Relaxed structures: Hg4ZnS4Te

In Hg4ZnS4Te, every Zn atom was replaced by Be or Mg. Each began in the structure of Hg4ZnS4Te, and the atoms and the lattice relaxed within its symmetry.

Hg4ZnS4Te (Imm2), relaxed in BEEF-vdW (VASP):
{"group": "Imm2", "cell": {"a": 4.274, "b": 4.277, "c": 30.694}, "sites": [["Hg", "2a", 0, 0, 0.1925], ["Hg", "2a", 0, 0, 0.5925], ["Hg", "2a", 0, 0, 0.8162], ["Hg", "2a", 0, 0, 0.9933], ["S", "2b", 0, 0.5, 0.1424], ["S", "2b", 0, 0.5, 0.3668], ["S", "2b", 0, 0.5, 0.543], ["S", "2b", 0, 0.5, 0.9435], ["Te", "2b", 0, 0.5, 0.7544], ["Zn", "2a", 0, 0, 0.4053]]}

Hg4ZnS4Te (Imm2), relaxed in HISS (our DFT code):
{"group": "Imm2", "cell": {"a": 4.175, "b": 4.178, "c": 29.546}, "sites": [["Hg", "2a", 0, 0, 0.0059], ["Hg", "2a", 0, 0, 0.1847], ["Hg", "2a", 0, 0, 0.4069], ["Hg", "2a", 0, 0, 0.8074], ["S", "2b", 0, 0.5, 0.1346], ["S", "2b", 0, 0.5, 0.3574], ["S", "2b", 0, 0.5, 0.5554], ["S", "2b", 0, 0.5, 0.9564], ["Te", "2b", 0, 0.5, 0.7461], ["Zn", "2a", 0, 0, 0.5949]]}

Hg4ZnS4Te (Imm2), relaxed in LDA (CP2K):
{"group": "Imm2", "cell": {"a": 4.126, "b": 4.134, "c": 29.379}, "sites": [["Hg", "2a", 0, 0, 0.192], ["Hg", "2a", 0, 0, 0.5925], ["Hg", "2a", 0, 0, 0.8166], ["Hg", "2a", 0, 0, 0.9934], ["S", "2b", 0, 0.5, 0.1424], ["S", "2b", 0, 0.5, 0.3666], ["S", "2b", 0, 0.5, 0.5431], ["S", "2b", 0, 0.5, 0.9437], ["Te", "2b", 0, 0.5, 0.7544], ["Zn", "2a", 0, 0, 0.4053]]}

Hg4BeS4Te (Imm2), relaxed in PBEsol (our DFT code):
{"group": "Imm2", "cell": {"a": 4.031, "b": 4.041, "c": 29.86}, "sites": [["Be", "2a", 0, 0, 0.405], ["Hg", "2a", 0, 0, 0.1941], ["Hg", "2a", 0, 0, 0.5911], ["Hg", "2a", 0, 0, 0.8212], ["Hg", "2a", 0, 0, 0.9884], ["S", "2b", 0, 0.5, 0.1428], ["S", "2b", 0, 0.5, 0.3732], ["S", "2b", 0, 0.5, 0.5399], ["S", "2b", 0, 0.5, 0.9367], ["Te", "2b", 0, 0.5, 0.7578]]}

Hg4BeS4Te (Imm2), relaxed in BEEF-vdW (VASP):
{"group": "Imm2", "cell": {"a": 4.113, "b": 4.123, "c": 31.11}, "sites": [["Be", "2b", 0, 0.5, 0.4051], ["Hg", "2b", 0, 0.5, 0.1945], ["Hg", "2b", 0, 0.5, 0.5908], ["Hg", "2b", 0, 0.5, 0.8215], ["Hg", "2b", 0, 0.5, 0.9878], ["S", "2a", 0, 0, 0.1428], ["S", "2a", 0, 0, 0.3741], ["S", "2a", 0, 0, 0.5394], ["S", "2a", 0, 0, 0.9357], ["Te", "2a", 0, 0, 0.7582]]}

Hg4BeS4Te (Imm2), relaxed in HSE06 (our DFT code):
{"group": "Imm2", "cell": {"a": 4.074, "b": 4.074, "c": 29.972}, "sites": [["Be", "2a", 0, 0, 0.4049], ["Hg", "2a", 0, 0, 0.1945], ["Hg", "2a", 0, 0, 0.5914], ["Hg", "2a", 0, 0, 0.8206], ["Hg", "2a", 0, 0, 0.9886], ["S", "2b", 0, 0.5, 0.1429], ["S", "2b", 0, 0.5, 0.3726], ["S", "2b", 0, 0.5, 0.5401], ["S", "2b", 0, 0.5, 0.937], ["Te", "2b", 0, 0.5, 0.7575]]}

Hg4MgS4Te (Imm2), relaxed in PBEsol (our DFT code):
{"group": "Imm2", "cell": {"a": 4.239, "b": 4.243, "c": 29.337}, "sites": [["Hg", "2b", 0, 0.5, 0.1911], ["Hg", "2b", 0, 0.5, 0.5934], ["Hg", "2b", 0, 0.5, 0.8134], ["Hg", "2b", 0, 0.5, 0.9964], ["Mg", "2b", 0, 0.5, 0.4054], ["S", "2a", 0, 0, 0.1422], ["S", "2a", 0, 0, 0.3625], ["S", "2a", 0, 0, 0.5451], ["S", "2a", 0, 0, 0.9481], ["Te", "2a", 0, 0, 0.7523]]}

Hg4MgS4Te (Imm2), relaxed in BEEF-vdW (VASP):
{"group": "Imm2", "cell": {"a": 4.344, "b": 4.345, "c": 30.385}, "sites": [["Hg", "2a", 0, 0, 0.1918], ["Hg", "2a", 0, 0, 0.5929], ["Hg", "2a", 0, 0, 0.8146], ["Hg", "2a", 0, 0, 0.9951], ["Mg", "2a", 0, 0, 0.4056], ["S", "2b", 0, 0.5, 0.1422], ["S", "2b", 0, 0.5, 0.3647], ["S", "2b", 0, 0.5, 0.5441], ["S", "2b", 0, 0.5, 0.9459], ["Te", "2b", 0, 0.5, 0.7532]]}

Hg4MgS4Te (Imm2), relaxed in HSE06 (our DFT code):
{"group": "Imm2", "cell": {"a": 4.266, "b": 4.266, "c": 29.605}, "sites": [["Hg", "2a", 0, 0, 0.1917], ["Hg", "2a", 0, 0, 0.5936], ["Hg", "2a", 0, 0, 0.8133], ["Hg", "2a", 0, 0, 0.9962], ["Mg", "2a", 0, 0, 0.4052], ["S", "2b", 0, 0.5, 0.1424], ["S", "2b", 0, 0.5, 0.3626], ["S", "2b", 0, 0.5, 0.545], ["S", "2b", 0, 0.5, 0.9476], ["Te", "2b", 0, 0.5, 0.7524]]}

Hg4MgS4Te (Imm2), relaxed in HISS (our DFT code):
{"group": "Imm2", "cell": {"a": 4.241, "b": 4.243, "c": 29.371}, "sites": [["Hg", "2b", 0, 0.5, 0.0035], ["Hg", "2b", 0, 0.5, 0.187], ["Hg", "2b", 0, 0.5, 0.4063], ["Hg", "2b", 0, 0.5, 0.8084], ["Mg", "2b", 0, 0.5, 0.5948], ["S", "2a", 0, 0, 0.1378], ["S", "2a", 0, 0, 0.3577], ["S", "2a", 0, 0, 0.552], ["S", "2a", 0, 0, 0.9548], ["Te", "2a", 0, 0, 0.7478]]}

Hg4MgS4Te (Imm2), relaxed in LDA (CP2K):
{"group": "Imm2", "cell": {"a": 4.219, "b": 4.225, "c": 29.069}, "sites": [["Hg", "2b", 0, 0.5, 0.1907], ["Hg", "2b", 0, 0.5, 0.5935], ["Hg", "2b", 0, 0.5, 0.8134], ["Hg", "2b", 0, 0.5, 0.9968], ["Mg", "2b", 0, 0.5, 0.4054], ["S", "2a", 0, 0, 0.1421], ["S", "2a", 0, 0, 0.3619], ["S", "2a", 0, 0, 0.5454], ["S", "2a", 0, 0, 0.9488], ["Te", "2a", 0, 0, 0.7521]]}
